Crystal record: Zn5HgS2Te4 (P3m1)

This crystal was modelled from Cd5HgS2Te4 (P3m1; itself made from CdTe by substitution) by replacing Cd by Zn.

How was it computed?
Our DFT code relaxed the cell in HSE06, with our DFT code's soft PAW datasets, plane waves to 420 eV, Gaussian smearing of 0.1 eV. A copy was also relaxed with r2SCAN (our DFT code) and the machine-learned potential PET-OMat-S.

Computing times, on virtual CPUs of a shared AMD EPYC server
Method | k-points | One run
HSE06 (our DFT code) | 10×10×2 | 81 s on 12 CPUs
HSE06 (VASP) | 4×4×1 | not given
r2SCAN (our DFT code) | 10×10×2 | 3 min on 1 CPU
OFR2 (VASP) | 10×10×2 | not given
r2SCAN (our DFT code, second run) | 10×10×2 | 84 s on 1 CPU
HISS (our DFT code) | 5×5×1 | 90 s on 2 CPUs
PET-OMat-S | n/a | under 1 s on 1 CPU
One run is the wall time to compute the 12-atom cell from scratch, at fixed geometry with those k-points, plus any analysis of its bands, orbitals and charges, which differs between methods. Semilocal runs correct the energies, forces and stresses of HSE06 (VASP) for a coarse k-mesh, and a single run's time leaves them out.

Spin-orbit coupling is left out of the properties listed below, though the crystal holds Hg and Te. The formation energy's elemental references include the S8 molecule.

Where are the atoms?
The crystal is trigonal (P3m1). Its primitive cell in extended XYZ format, in Å:
12
Lattice="4.2271 0 0 -2.1135 3.6607 0 0 0 20.8411" pbc="T T T"
S 2.114 1.22 2.931
S 0 0 5.903
Zn 2.114 1.22 0.583
Zn 0 0 3.562
Zn 2.114 1.22 6.511
Zn 0 0 10.134
Zn 2.114 1.22 13.741
Te 2.114 1.22 9.173
Te 0 0 12.784
Te 2.114 1.22 16.385
Te 0 0 20.451
Hg 0 0 17.679

What does the calculation predict?
Property | Method and value
Band gap (eV) | HSE06 gives 0.63, r2SCAN gives 0.21
Formation energy (eV/atom) | HSE06 gives −0.589, r2SCAN gives −0.550, PET-OMat-S gives −0.449
Volume per atom (Å³) | HSE06 gives 26.87, r2SCAN gives 26.52, PET-OMat-S gives 27.44
Bulk modulus (GPa) | PET-OMat-S gives 45

In HSE06 the gap is direct; the valence edge is mainly Te p; the conduction edge is mainly Zn s and S s. The force field Stillinger-Weber disagrees on the bulk modulus, giving 76 GPa. The hybrid HISS in our DFT code disagrees on the band gap, giving 0.93 eV.

What is known of its stability?
At 0 K, PET-OMat-S finds a vibration that is very soft or unstable.